Magnetic moments of MnVO3 (P21/c)

The starting structure is Materials Project mp-1106224.

VASP relaxed the atoms and the lattice in PBE+U, with PBE PAW potentials (O, V_pv, Mn_pv), a 520 eV cutoff, Gaussian smearing of 0.05 eV, U = 3.25 eV on V d, U = 3.9 eV on Mn d and 5×3×4 k-points along the computed cell's own vectors. r2SCAN was run once at that geometry, with no U, from the same starting spins. The spins are collinear and spin–orbit coupling is left out, so no moment has an orbital part. An atom's moment is the part within a sphere round it, so the atoms' moments needn't add up to the cell's. In a test, such moments on V to Ni lay typically 0.2 to 0.4 μB from measured ordered moments. In a test, a search of spin orders like the one below ended with antiparallel spins for three in four known antiferromagnets, and with parallel ones for seven in eight ferromagnets.

Computing times, on virtual CPUs of a shared server
Method | k-points | Work | Runs | Total CPU time
PBE+U (VASP) | 5×3×4 | 1 cell of 20 atoms, relaxed | 6 | 2.9 h
r2SCAN (VASP) | 5×3×4 | 1 cell of 20 atoms, fixed geometry | 1 | 67 min
A total includes any relaxation, mostly from another method's geometry, and further runs for band edges, spin states, other properties or references, whose cells and meshes can differ.

The relaxed crystal lies within 0.1 Å of the higher symmetry Pnma. In a test of crystals so near a higher symmetry, about one in twenty had stopped over 1 meV per atom short of its minimum. The PBE+U formation energy is against the pure elements, each relaxed by the same method but with no U on V or Mn. It includes the fitted corrections of Wang et al. (2021) that the Materials Project uses: −0.687 eV for each O, −1.700 eV for each V and −1.668 eV for each Mn. In a test on known compounds, such values lay typically 0.05 eV per atom from measured enthalpies, and over 0.18 in one case of ten. It doesn't show whether the crystal is stable against other compounds.

The crystal is monoclinic (P21/c). Its 20-atom cell in fractional coordinates:
a, b, c = 5.199, 7.596, 5.304 Å; α, β, γ = 89.71°, 90°, 90°
O 0.8885 0.7498 0.9504
O 0.6115 0.7498 0.4504
O 0.1115 0.2502 0.0496
O 0.3885 0.2502 0.5496
O 0.3194 0.9415 0.797
O 0.183 0.5584 0.2956
O 0.683 0.4416 0.2044
O 0.8194 0.0585 0.703
O 0.6806 0.0585 0.203
O 0.817 0.4416 0.7044
O 0.317 0.5584 0.7956
O 0.1806 0.9415 0.297
V 0.5 0 0.5
V 0 0.5 0
V 0.5 0.5 0.5
V 0 0 0
Mn 0.4922 0.75 0.0494
Mn 0.5078 0.25 0.9506
Mn 0.0078 0.75 0.5494
Mn 0.9922 0.25 0.4506

Spin moments in μB, in the same order of atoms:
PBE+U: 0.00 0.00 0.00 0.00 −0.03 −0.03 0.03 0.03 −0.03 −0.03 0.03 0.03 1.03 0.95 −0.95 −1.03 4.60 4.60 −4.60 −4.60
r2SCAN: 0.00 0.00 0.00 0.00 −0.03 −0.04 0.04 0.03 −0.03 −0.04 0.04 0.03 1.01 0.87 −0.87 −1.01 4.47 4.47 −4.47 −4.47

Net spin moment of the 20-atom cell: PBE+U gives 0.00 μB, r2SCAN gives 0.00 μB
Formation energy: PBE+U gives −2.284 eV/atom
Volume: PBE+U gives 10.47 Å³ per atom

In PBE+U the state given has antiparallel spins that cancel, and a gap at the computed k-points. Its spins started with sizes of 3 μB on V and 5 μB on Mn. The crystal was first relaxed from a start with parallel spins, and two other patterns of signs were then tried at that geometry. The lower lay 6 meV per atom of Mn or V below the first state, so it was relaxed in its turn and is the one given. The first had parallel spins, with a net moment of 24.00 μB for this cell. So small a difference leaves the true order open. The relaxation kept the symmetry of the atoms and their starting spins. Any distortions of under 0.02 Å were then averaged out. The crystal started in the space group P21/m and ended in P21/c. That change may belong to this one state at 0 K, and need not be seen in a sample.